Tetragonal Mn3Co2Ni from first principles

Mn3Co2Ni was built from Fe3Co2Ni (P4/mmm; itself made from CoFe by substitution) by replacing Fe by Mn.

Method
PBE: plane-wave DFT (VASP), gave the structure
SevenNet-l3i5: machine-learned potential, relaxed for itself

Computing times, on virtual CPUs of a shared server
Method | k-points | One run
PBE (VASP) | 14×14×5 | 3.1 min on 8 CPUs
SevenNet-l3i5 | n/a | under 1 s on 1 CPU
One run is the wall time to compute the 6-atom cell from scratch, at fixed geometry with those k-points, plus any analysis of its bands, orbitals and charges, which differs between methods.

The density of states is a broadened average over interpolated bands, and can be 20% or more from the value at the Fermi level itself. The formation energy's elemental references include antiferromagnetic fcc Mn. The spins were started parallel, and another order may lie lower.

Structure
{"space_group": "P4/mmm (No. 123)", "abc_angstrom": [2.882, 2.882, 8.626], "angles": [90, 90, 90], "sites": [["Mn", "2g", 0, 0, 0.1714], ["Mn", "1b", 0, 0, 0.5], ["Co", "2h", 0.5, 0.5, 0.3361], ["Ni", "1c", 0.5, 0.5, 0]]}

Properties
Property | PBE | SevenNet-l3i5
Formation energy (eV/atom) | −0.039 | −0.001
Spin moment per atom (μB) | 2.15 | n/a
Volume per atom (Å³) | 11.94 | 12.11
Bulk modulus (GPa) | n/a | 79
Density of states at E_F (states/eV per atom) | 0.78 | n/a

It has no band gap in PBE, and the states at the Fermi level are mainly Mn d and Co d. Local-orbital PBE in the program CP2K has no result, as it didn't converge within the allowed steps.

Stability
At 0 K, SevenNet-l3i5 finds it unstable, with imaginary vibration in a supercell of 24 atoms (down to 69i cm⁻¹).